Crystal record: FeCo4Zn (P4/mmm)

This crystal was built from FeIr4Zn (P4/mmm) by replacing Ir by Co.

r2SCAN: meta-GGA DFT (VASP), gave the structure
PBEsol: plane-wave DFT (VASP), relaxed for itself
PBEsol+SOC: plane-wave DFT (VASP), at the r2SCAN geometry

Computing times, on virtual CPUs of a shared Intel Xeon server
Method | k-points | One run
r2SCAN (VASP) | 9×9×3 | not given
PBEsol (VASP) | 9×9×3 | not given
PBEsol+SOC (VASP) | 9×9×3 | not given
PBEsol+DMFT (w2dynamics) | 10×10×4 | 15 min on 16 CPUs
One run is the wall time to compute the 12-atom cell from scratch, at fixed geometry with those k-points, plus any analysis of its bands, orbitals and charges, which differs between methods. DMFT's k-points and times are for primitive cells, which can have fewer atoms, and one run covers its bands and all the iterations of its loop.

In a related crystal, the spin moment per atom still moved on a denser k-mesh. r2SCAN tends to overstate a metal's moments. The density of states is a broadened average over interpolated bands, and can be 20% or more from the value at the Fermi level itself. Bulk FeCo4Zn was computed with one antiparallel order, which can lower its symmetry. At its relaxed geometry under PBEsol, the parallel order ends about 30 meV per magnetic atom lower, so the moment, gap and stability given are not the ground state's. That test may not hold for r2SCAN, which finds much larger moments.

The crystal is tetragonal (P4/mmm). Its primitive cell in fractional coordinates:
a, b, c = 3.649, 3.649, 10.224 Å; α, β, γ = 90°, 90°, 90°
Fe 0 0 0
Fe 0.5 0.5 0
Zn 0.5 0 0.5
Zn 0 0.5 0.5
Co 0 0 0.6767
Co 0 0 0.3233
Co 0.5 0 0.8317
Co 0.5 0 0.1683
Co 0.5 0.5 0.6787
Co 0.5 0.5 0.3213
Co 0 0.5 0.8317
Co 0 0.5 0.1683

At 0 K, the machine-learned potential MACE-MPA-0 finds no imaginary vibration in a supercell of 48 atoms. In r2SCAN it is unstable against its elements.

Formation energy (eV/atom): r2SCAN gives 0.094, PBEsol gives 0.047
Spin moment per atom (μB): r2SCAN gives 1.06, PBEsol gives 0.78, PBEsol+SOC gives 0.83
Volume per atom (Å³): r2SCAN gives 11.35, PBEsol gives 10.71
Density of states within 0.4 eV of E_F (states/eV per atom): r2SCAN gives 0.82, PBEsol gives 1.26, PBEsol+SOC gives 1.25

It has no band gap in r2SCAN, and the states at the Fermi level are mainly Co d and Fe d. Dynamical mean-field theory (PBEsol+DMFT in w2dynamics; U = 7.3 eV and J = 0.88 eV on Co d; U = 6.6 eV and J = 0.82 eV on Fe d) describes the paramagnet at 600 K. Such results depend on U and J. The paramagnet is a bad metal, in which d electrons of Fe scatter too strongly to form quasiparticles, so it has no mass enhancement. It has unscreened d moments of up to 1.9 μB.